Crystal record: InGaAl8P10 (Cm)

InGaAl8P10 was modelled from InGaAl8As10 (Cm; itself made from GaAl4Sb5 by substitution) by replacing As by P.

Method
Structure relaxed by PBE in the program VASP. Also run on that structure: the hybrid HSE06@PBE (GPAW). Relaxed separately: the machine-learned potential PET-MAD-S 1.6.

Computing times, on virtual CPUs of a shared server
Method | k-points | One run
PBE (VASP) | 5×5×2 | not given
r2SCAN+rVV10 (VASP) | 5×5×2 | not given
HSE06@PBE (GPAW) | 3×3×1 | 3.3 min on 4 CPUs
PET-MAD-S 1.6 | n/a | under 1 s on 1 CPU
One run is the wall time to compute the 20-atom cell from scratch, at fixed geometry with those k-points, plus any analysis of its bands, orbitals and charges, which differs between methods.

The HSE06@PBE k-mesh misses a band edge, which was reached by a step of 0.14 eV along the PBE bands. The formation energy's elemental references include orthorhombic P.

Structure
The crystal is monoclinic (Cm). Its primitive cell in extended XYZ format, in Å:
20
Lattice="0 -3.9279 0 2.7714 1.964 9.8067 -11.0874 0 0" pbc="T T T"
Al -2.832 -1.964 2.003
Al 0.015 0 3.953
Al -2.759 -1.964 5.85
Al -0.064 0 7.824
Al -8.261 -1.964 1.99
Al -5.552 0 3.943
Al -8.322 -1.964 5.868
Al -5.485 0 7.796
Ga -2.783 -1.964 9.804
P -1.573 -1.964 0.009
P -4.196 0 1.987
P -1.365 -1.964 3.906
P 1.384 0 5.917
P -1.422 -1.964 7.82
P -4.169 0 9.799
P -9.605 0 2.078
P -6.91 -1.964 3.943
P -4.115 0 5.847
P -6.836 -1.964 7.729
In -11.08 0 0.002

Properties
Band gap (eV): PBE gives 1.51, HSE06@PBE gives 2.25
Formation energy (eV/atom): PBE gives −0.561, PET-MAD-S 1.6 gives −0.673
Volume per atom (Å³): PBE gives 21.35, PET-MAD-S 1.6 gives 20.97
Bulk modulus (GPa): PET-MAD-S 1.6 gives 78

In PBE the gap is direct; the valence edge is mainly P p; the conduction edge is mainly Al p and P s.

Stability
At 0 K, PET-MAD-S 1.6 finds no imaginary vibration in a supercell of 80 atoms.